Computed properties of GeCr2SiSe6 (R3)

GeCr2SiSe6 was modelled from GeCr2SiTe6 (R3; itself made from CrSiTe3 by substitution) by replacing Te by Se.

Method
Structure relaxed by rVV10 in our DFT code. Also run on that structure: the hybrid HSE06 (VASP). Relaxed separately: r2SCAN+rVV10 (our DFT code).

Computing times, on virtual CPUs of a shared Intel Xeon (Granite Rapids) server
Method | k-points | One run
rVV10 (our DFT code) | 4×4×4 | 1.9 min on 2 CPUs
r2SCAN+rVV10 (our DFT code) | 4×4×4 | 2.9 min on 2 CPUs
HSE06 (VASP) | 3×3×3 | not given
One run is the wall time to compute the 10-atom cell from scratch, at fixed geometry with those k-points, plus any analysis of its bands, orbitals and charges, which differs between methods.

The HSE06 k-mesh misses a band edge, which was reached by a step of 0.42 eV along the rVV10 bands. Bulk GeCr2SiSe6 was computed with parallel spins. At its relaxed geometry under rVV10, the lower of two antiparallel starts ends within 15 meV per magnetic atom, so the true order is left open. The geometry comes from the rVV10 functional, which tends to make lattice constants too large, by up to about 3%.

Properties
Property | Method and value
Band gap (eV) | rVV10 gives 0.70, HSE06 gives 1.48, r2SCAN+rVV10 gives 1.23
Formation energy (eV/atom) | rVV10 gives −0.388, r2SCAN+rVV10 gives −0.623
Spin moment per atom (μB) | rVV10 gives 0.60, HSE06 gives 0.60, r2SCAN+rVV10 gives 0.60
Volume per atom (Å³) | rVV10 gives 22.90, r2SCAN+rVV10 gives 22.29

In rVV10 the valence edge is mainly Se p and Cr d.

Stability
At 0 K, rVV10 finds no imaginary vibration at the zone centre.

Structure
The crystal is trigonal (R3). Its primitive cell in POSCAR format:
GeCr2SiSe6
1.0
3.1919 1.8428 6.4875
-3.1919 1.8428 6.4875
0 -3.6857 6.4875
Si Cr Ge Se
1 2 1 6
Direct
0.9395 0.9395 0.9395
0.6664 0.6664 0.6664
0.3344 0.3344 0.3344
0.0589 0.0589 0.0589
0.7109 0.0824 0.4592
0.4592 0.7109 0.0824
0.0824 0.4592 0.7109
0.9184 0.5576 0.2723
0.5576 0.2723 0.9184
0.2723 0.9184 0.5576